Relaxed structures: Ga2S2Se

In Ga2S2Se, every Ga atom was replaced by Al or In. Each began in the structure of Ga2S2Se, and the atoms and the lattice relaxed within its symmetry.

Ga2S2Se (Cc), relaxed in r2SCAN (our DFT code) (doubtful: two programs disagree under PBEsol):
{"group": "Cc", "cell": {"a": 11.378, "b": 6.635, "c": 7.212, "beta": 121.11}, "sites": [["Ga", "4a", 0.0003, 0.06, 0.0014], ["Ga", "4a", 0.3372, 0.104, 0.0034], ["S", "4a", 0.136, 0.0782, 0.3784], ["S", "4a", 0.2993, 0.409, 0.861], ["Se", "4a", 0.4778, 0.0849, 0.3956]]}

Ga2S2Se (Cc), relaxed in PBEsol+D3(BJ) (VASP):
{"group": "Cc", "cell": {"a": 11.001, "b": 6.41, "c": 7.077, "beta": 121.06}, "sites": [["Ga", "4a", 0.3362, 0.1039, 0.9996], ["Ga", "4a", 0.4999, 0.4354, 0.5015], ["S", "4a", 0.1372, 0.0972, 0.3834], ["S", "4a", 0.2891, 0.421, 0.8607], ["Se", "4a", 0.4882, 0.0732, 0.3946]]}

Ga2S2Se (Cc), relaxed in r2SCAN+SOC (our DFT code):
{"group": "Cc", "cell": {"a": 11.378, "b": 6.635, "c": 7.212, "beta": 121.11}, "sites": [["Ga", "4a", 0.1628, 0.396, 0.4966], ["Ga", "4a", 0.4997, 0.44, 0.4986], ["S", "4a", 0.2007, 0.091, 0.639], ["S", "4a", 0.364, 0.4218, 0.1216], ["Se", "4a", 0.0223, 0.4151, 0.1044]]}

Ga2S2Se (Cc), relaxed in HSE06 (VASP):
{"group": "Cc", "cell": {"a": 11.433, "b": 6.669, "c": 7.218, "beta": 121.23}, "sites": [["Ga", "4a", 0.0003, 0.0589, 0.0012], ["Ga", "4a", 0.3374, 0.1043, 0.0038], ["S", "4a", 0.136, 0.0753, 0.3781], ["S", "4a", 0.3007, 0.407, 0.8604], ["Se", "4a", 0.4763, 0.0869, 0.3963]]}

Ga2S2Se (Cc), relaxed in HISS+SOC (our DFT code):
{"group": "Cc", "cell": {"a": 11.344, "b": 6.623, "c": 7.186, "beta": 121.28}, "sites": [["Ga", "4a", 0.0005, 0.0602, 0.0014], ["Ga", "4a", 0.3378, 0.1038, 0.0038], ["S", "4a", 0.1356, 0.074, 0.3775], ["S", "4a", 0.3006, 0.4075, 0.8617], ["Se", "4a", 0.4761, 0.0864, 0.3955]]}

Al2S2Se (Cc), relaxed in r2SCAN (our DFT code) (doubtful: two programs disagree under PBEsol):
{"group": "Cc", "cell": {"a": 11.413, "b": 6.658, "c": 7.192, "beta": 121.53}, "sites": [["Al", "4a", 0.1623, 0.3963, 0.4973], ["Al", "4a", 0.4995, 0.4405, 0.5011], ["S", "4a", 0.1963, 0.0937, 0.6329], ["S", "4a", 0.365, 0.4318, 0.1248], ["Se", "4a", 0.0263, 0.4123, 0.1041]]}

Al2S2Se (Cc), relaxed in PBEsol (our DFT code) (doubtful: two programs disagree under PBEsol):
{"group": "Cc", "cell": {"a": 11.285, "b": 6.579, "c": 7.139, "beta": 121.48}, "sites": [["Al", "4a", 0.3373, 0.1039, 0.0013], ["Al", "4a", 0.4997, 0.4387, 0.4973], ["S", "4a", 0.1358, 0.0777, 0.3772], ["S", "4a", 0.2983, 0.4123, 0.8673], ["Se", "4a", 0.4796, 0.0816, 0.3967]]}

Al2S2Se (Cc), relaxed in PBEsol+D3(BJ) (VASP):
{"group": "Cc", "cell": {"a": 11.071, "b": 6.428, "c": 7.06, "beta": 121.52}, "sites": [["Al", "4a", 0.3366, 0.1043, 0.9986], ["Al", "4a", 0.4996, 0.4354, 0.4964], ["S", "4a", 0.1364, 0.0884, 0.3792], ["S", "4a", 0.2929, 0.4214, 0.8704], ["Se", "4a", 0.4851, 0.0735, 0.3951]]}

Al2S2Se (Cc), relaxed in r2SCAN+SOC (our DFT code):
{"group": "Cc", "cell": {"a": 11.415, "b": 6.658, "c": 7.191, "beta": 121.51}, "sites": [["Al", "4a", 0.1623, 0.3962, 0.4973], ["Al", "4a", 0.4995, 0.4404, 0.501], ["S", "4a", 0.1962, 0.0938, 0.633], ["S", "4a", 0.365, 0.432, 0.1248], ["Se", "4a", 0.0264, 0.4123, 0.1042]]}

Al2S2Se (Cc), relaxed in HSE06 (VASP):
{"group": "Cc", "cell": {"a": 11.448, "b": 6.68, "c": 7.177, "beta": 121.55}, "sites": [["Al", "4a", 0.0005, 0.0581, 0.999], ["Al", "4a", 0.3376, 0.1039, 0.0032], ["S", "4a", 0.1352, 0.0659, 0.3754], ["S", "4a", 0.305, 0.4039, 0.8653], ["Se", "4a", 0.4723, 0.09, 0.3968]]}

Al2S2Se (Cc), relaxed in HISS+SOC (our DFT code):
{"group": "Cc", "cell": {"a": 11.388, "b": 6.656, "c": 7.167, "beta": 121.63}, "sites": [["Al", "4a", 0.0005, 0.0593, 0.9992], ["Al", "4a", 0.338, 0.1037, 0.0031], ["S", "4a", 0.1348, 0.0648, 0.375], ["S", "4a", 0.3051, 0.4041, 0.8664], ["Se", "4a", 0.4723, 0.0897, 0.3961]]}

In2S2Se (Cc), relaxed in r2SCAN (our DFT code) (doubtful: two programs disagree under PBEsol):
{"group": "Cc", "cell": {"a": 12.067, "b": 7.09, "c": 7.732, "beta": 121.49}, "sites": [["In", "4a", 0.3385, 0.1027, 0.0002], ["In", "4a", 0.4983, 0.4325, 0.4978], ["S", "4a", 0.1363, 0.0885, 0.3812], ["S", "4a", 0.2911, 0.4174, 0.865], ["Se", "4a", 0.4864, 0.0763, 0.3956]]}

In2S2Se (Cc), relaxed in PBEsol (our DFT code) (doubtful: two programs disagree under PBEsol):
{"group": "Cc", "cell": {"a": 11.857, "b": 6.974, "c": 7.666, "beta": 121.68}, "sites": [["In", "4a", 0.0029, 0.07, 0.0068], ["In", "4a", 0.1616, 0.3985, 0.5027], ["S", "4a", 0.2148, 0.075, 0.6275], ["S", "4a", 0.3636, 0.4013, 0.1189], ["Se", "4a", 0.0066, 0.431, 0.1043]]}

In2S2Se (Cc), relaxed in r2SCAN+SOC (our DFT code):
{"group": "Cc", "cell": {"a": 12.066, "b": 7.087, "c": 7.731, "beta": 121.48}, "sites": [["In", "4a", 0.3385, 0.1027, 0.0002], ["In", "4a", 0.4983, 0.4325, 0.4979], ["S", "4a", 0.1363, 0.0884, 0.3812], ["S", "4a", 0.2911, 0.4175, 0.865], ["Se", "4a", 0.4864, 0.0763, 0.3955]]}

In2S2Se (Cc), relaxed in HSE06 (VASP):
{"group": "Cc", "cell": {"a": 12.145, "b": 7.148, "c": 7.741, "beta": 121.57}, "sites": [["In", "4a", 0.3388, 0.103, 0.0017], ["In", "4a", 0.4984, 0.4347, 0.4986], ["S", "4a", 0.1362, 0.0822, 0.3804], ["S", "4a", 0.2942, 0.4124, 0.8623], ["Se", "4a", 0.4831, 0.081, 0.3967]]}

In2S2Se (Cc), relaxed in HISS+SOC (our DFT code):
{"group": "Cc", "cell": {"a": 12.036, "b": 7.097, "c": 7.7, "beta": 121.64}, "sites": [["In", "4a", 0.3393, 0.1027, 0.0016], ["In", "4a", 0.4984, 0.4333, 0.4988], ["S", "4a", 0.1357, 0.0807, 0.3799], ["S", "4a", 0.294, 0.4129, 0.8636], ["Se", "4a", 0.4832, 0.0804, 0.396]]}

Al2S2Se (Cc), held on the lattice of Ga2S2Se, relaxed in r2SCAN (our DFT code) (doubtful: two programs disagree under PBEsol):
{"group": "Cc", "cell": {"a": 11.378, "b": 6.635, "c": 7.212, "beta": 121.11}, "sites": [["Al", "4a", 0.0008, 0.0601, 0.9995], ["Al", "4a", 0.3376, 0.1037, 0.0028], ["S", "4a", 0.1348, 0.069, 0.3741], ["S", "4a", 0.3038, 0.4078, 0.8695], ["Se", "4a", 0.4736, 0.0866, 0.3939]]}

Al2S2Se (Cc), held on the lattice of Ga2S2Se, relaxed in PBEsol (our DFT code) (doubtful: two programs disagree under PBEsol):
{"group": "Cc", "cell": {"a": 11.228, "b": 6.563, "c": 7.162, "beta": 121.09}, "sites": [["Al", "4a", 0.3374, 0.1038, 0.0016], ["Al", "4a", 0.5, 0.4384, 0.4981], ["S", "4a", 0.1355, 0.0789, 0.376], ["S", "4a", 0.298, 0.4133, 0.8693], ["Se", "4a", 0.4797, 0.081, 0.3948]]}

Al2S2Se (Cc), held on the lattice of Ga2S2Se, relaxed in PBEsol+D3(BJ) (VASP):
{"group": "Cc", "cell": {"a": 11.003, "b": 6.411, "c": 7.077, "beta": 121.07}, "sites": [["Al", "4a", 0.3367, 0.1043, 0.9992], ["Al", "4a", 0.5, 0.4353, 0.4979], ["S", "4a", 0.1362, 0.0896, 0.3784], ["S", "4a", 0.2925, 0.4217, 0.8709], ["Se", "4a", 0.4852, 0.0734, 0.3935]]}

Al2S2Se (Cc), held on the lattice of Ga2S2Se, relaxed in r2SCAN+SOC (our DFT code):
{"group": "Cc", "cell": {"a": 11.378, "b": 6.635, "c": 7.212, "beta": 121.11}, "sites": [["Al", "4a", 0.0009, 0.06, 0.9996], ["Al", "4a", 0.3376, 0.1038, 0.0028], ["S", "4a", 0.1348, 0.069, 0.3741], ["S", "4a", 0.3038, 0.4078, 0.8694], ["Se", "4a", 0.4735, 0.0867, 0.3939]]}

Al2S2Se (Cc), held on the lattice of Ga2S2Se, relaxed in HSE06 (VASP):
{"group": "Cc", "cell": {"a": 11.433, "b": 6.669, "c": 7.218, "beta": 121.23}, "sites": [["Al", "4a", 0.001, 0.0582, 0.9995], ["Al", "4a", 0.3377, 0.1037, 0.0036], ["S", "4a", 0.1348, 0.066, 0.3738], ["S", "4a", 0.3055, 0.4048, 0.8681], ["Se", "4a", 0.4717, 0.0896, 0.3948]]}

Al2S2Se (Cc), held on the lattice of Ga2S2Se, relaxed in HISS+SOC (our DFT code):
{"group": "Cc", "cell": {"a": 11.345, "b": 6.623, "c": 7.186, "beta": 121.28}, "sites": [["Al", "4a", 0.1621, 0.3963, 0.497], ["Al", "4a", 0.4991, 0.4401, 0.5004], ["S", "4a", 0.1953, 0.0937, 0.6308], ["S", "4a", 0.3654, 0.4336, 0.1261], ["Se", "4a", 0.0275, 0.412, 0.1059]]}
